Relaxed structures: La2InGa

In La2InGa, every Ga atom was replaced by Al, Si or Ge. Each began in the structure of La2InGa, and the atoms and the lattice relaxed within its symmetry.

La2InGa (P4/mmm), relaxed in r2SCAN+D3(BJ) (our DFT code):
{"group": "P4/mmm", "cell": {"a": 3.822, "c": 7.75}, "sites": [["Ga", "1d", 0.5, 0.5, 0.5], ["In", "1c", 0.5, 0.5, 0], ["La", "2g", 0, 0, 0.2649]]}

La2InGa (P4/mmm), relaxed in WC (SIESTA):
{"group": "P4/mmm", "cell": {"a": 3.811, "c": 7.728}, "sites": [["Ga", "1d", 0.5, 0.5, 0.5], ["In", "1c", 0.5, 0.5, 0], ["La", "2g", 0, 0, 0.2646]]}

La2InAl (P4/mmm), relaxed in PBEsol (our DFT code):
{"group": "P4/mmm", "cell": {"a": 3.812, "c": 7.704}, "sites": [["Al", "1d", 0.5, 0.5, 0.5], ["In", "1c", 0.5, 0.5, 0], ["La", "2g", 0, 0, 0.26]]}

La2InAl (P4/mmm), relaxed in r2SCAN+D3(BJ) (our DFT code):
{"group": "P4/mmm", "cell": {"a": 3.846, "c": 7.788}, "sites": [["Al", "1d", 0.5, 0.5, 0.5], ["In", "1c", 0.5, 0.5, 0], ["La", "2g", 0, 0, 0.2596]]}

La2InAl (P4/mmm), relaxed in WC (SIESTA):
{"group": "P4/mmm", "cell": {"a": 3.839, "c": 7.753}, "sites": [["Al", "1d", 0.5, 0.5, 0.5], ["In", "1c", 0.5, 0.5, 0], ["La", "2g", 0, 0, 0.2599]]}

La2InSi (P4/mmm), unstable to distortion according to a learned potential, relaxed in PBEsol (our DFT code):
{"group": "P4/mmm", "cell": {"a": 3.896, "c": 6.999}, "sites": [["In", "1c", 0.5, 0.5, 0], ["La", "2g", 0, 0, 0.2848], ["Si", "1d", 0.5, 0.5, 0.5]]}

La2InSi (P4/mmm), unstable to distortion according to a learned potential, relaxed in r2SCAN+D3(BJ) (our DFT code):
{"group": "P4/mmm", "cell": {"a": 3.929, "c": 7.097}, "sites": [["In", "1c", 0.5, 0.5, 0], ["La", "2g", 0, 0, 0.2843], ["Si", "1d", 0.5, 0.5, 0.5]]}

La2InSi (P4/mmm), unstable to distortion according to a learned potential, relaxed in WC (SIESTA):
{"group": "P4/mmm", "cell": {"a": 3.916, "c": 7.053}, "sites": [["In", "1c", 0.5, 0.5, 0], ["La", "2g", 0, 0, 0.2821], ["Si", "1d", 0.5, 0.5, 0.5]]}

La2InGe (P4/mmm), unstable to distortion according to a learned potential, relaxed in PBEsol (our DFT code):
{"group": "P4/mmm", "cell": {"a": 3.936, "c": 6.966}, "sites": [["Ge", "1d", 0.5, 0.5, 0.5], ["In", "1c", 0.5, 0.5, 0], ["La", "2g", 0, 0, 0.2819]]}

La2InGe (P4/mmm), unstable to distortion according to a learned potential, relaxed in r2SCAN+D3(BJ) (our DFT code):
{"group": "P4/mmm", "cell": {"a": 3.959, "c": 7.088}, "sites": [["Ge", "1d", 0.5, 0.5, 0.5], ["In", "1c", 0.5, 0.5, 0], ["La", "2g", 0, 0, 0.2821]]}

La2InGe (P4/mmm), unstable to distortion according to a learned potential, relaxed in WC (SIESTA):
{"group": "P4/mmm", "cell": {"a": 3.958, "c": 7.011}, "sites": [["Ge", "1d", 0.5, 0.5, 0.5], ["In", "1c", 0.5, 0.5, 0], ["La", "2g", 0, 0, 0.2788]]}

La2InSi (P4/mmm), held on the lattice of La2InGa, relaxed in r2SCAN (our DFT code):
{"group": "P4/mmm", "cell": {"a": 3.846, "c": 7.806}, "sites": [["In", "1c", 0.5, 0.5, 0], ["La", "2g", 0, 0, 0.2887], ["Si", "1d", 0.5, 0.5, 0.5]]}

La2InSi (P4/mmm), held on the lattice of La2InGa, relaxed in PBEsol (our DFT code):
{"group": "P4/mmm", "cell": {"a": 3.787, "c": 7.669}, "sites": [["In", "1c", 0.5, 0.5, 0], ["La", "2g", 0, 0, 0.2893], ["Si", "1d", 0.5, 0.5, 0.5]]}

La2InSi (P4/mmm), held on the lattice of La2InGa, relaxed in r2SCAN+D3(BJ) (our DFT code):
{"group": "P4/mmm", "cell": {"a": 3.822, "c": 7.749}, "sites": [["In", "1c", 0.5, 0.5, 0], ["La", "2g", 0, 0, 0.2886], ["Si", "1d", 0.5, 0.5, 0.5]]}

La2InSi (P4/mmm), held on the lattice of La2InGa, relaxed in WC (SIESTA):
{"group": "P4/mmm", "cell": {"a": 3.811, "c": 7.727}, "sites": [["In", "1c", 0.5, 0.5, 0], ["La", "2g", 0, 0, 0.2848], ["Si", "1d", 0.5, 0.5, 0.5]]}
